Relaxed structures: Y2GaIn2As

Hydrostatic pressure was applied to Y2GaIn2As. The atoms and the lattice relaxed at each pressure.

Y2GaIn2As (Amm2), relaxed in LDA (CP2K):
{"group": "Amm2", "cell": {"a": 5.885, "b": 4.348, "c": 10.187}, "sites": [["As", "2b", 0.5, 0, 0.6337], ["Ga", "2a", 0, 0, 0.3721], ["In", "4c", 0.2451, 0, 0.9948], ["Y", "2a", 0, 0, 0.6818], ["Y", "2b", 0.5, 0, 0.323]]}

Y2GaIn2As (Amm2), at 0.5 GPa, relaxed in PBE (GPAW):
{"group": "Amm2", "cell": {"a": 6.007, "b": 4.454, "c": 10.441}, "sites": [["As", "2b", 0.5, 0, 0.6336], ["Ga", "2a", 0, 0, 0.373], ["In", "4c", 0.2454, 0, 0.9949], ["Y", "2a", 0, 0, 0.6827], ["Y", "2b", 0.5, 0, 0.3211]]}

Y2GaIn2As (Amm2), at 0.5 GPa, relaxed in LDA (CP2K):
{"group": "Amm2", "cell": {"a": 5.875, "b": 4.341, "c": 10.153}, "sites": [["As", "2b", 0.5, 0, 0.6332], ["Ga", "2a", 0, 0, 0.3723], ["In", "4c", 0.2452, 0, 0.9948], ["Y", "2a", 0, 0, 0.6821], ["Y", "2b", 0.5, 0, 0.3227]]}

Y2GaIn2As (Amm2), at 1 GPa, relaxed in PBE (GPAW):
{"group": "Amm2", "cell": {"a": 5.997, "b": 4.444, "c": 10.4}, "sites": [["As", "2b", 0.5, 0, 0.6329], ["Ga", "2a", 0, 0, 0.3732], ["In", "4c", 0.2454, 0, 0.995], ["Y", "2a", 0, 0, 0.683], ["Y", "2b", 0.5, 0, 0.3208]]}

Y2GaIn2As (Amm2), at 1 GPa, relaxed in LDA (CP2K):
{"group": "Amm2", "cell": {"a": 5.866, "b": 4.334, "c": 10.12}, "sites": [["As", "2b", 0.5, 0, 0.6328], ["Ga", "2a", 0, 0, 0.3725], ["In", "4c", 0.2452, 0, 0.9949], ["Y", "2a", 0, 0, 0.6824], ["Y", "2b", 0.5, 0, 0.3224]]}

Y2GaIn2As (Amm2), at 1.5 GPa, relaxed in PBE (GPAW):
{"group": "Amm2", "cell": {"a": 5.987, "b": 4.435, "c": 10.362}, "sites": [["As", "2b", 0.5, 0, 0.6323], ["Ga", "2a", 0, 0, 0.3735], ["In", "4c", 0.2454, 0, 0.9951], ["Y", "2a", 0, 0, 0.6834], ["Y", "2b", 0.5, 0, 0.3206]]}

Y2GaIn2As (Amm2), at 1.5 GPa, relaxed in LDA (CP2K):
{"group": "Amm2", "cell": {"a": 5.857, "b": 4.328, "c": 10.089}, "sites": [["As", "2b", 0.5, 0, 0.6324], ["Ga", "2a", 0, 0, 0.3727], ["In", "4c", 0.2453, 0, 0.995], ["Y", "2a", 0, 0, 0.6826], ["Y", "2b", 0.5, 0, 0.3222]]}
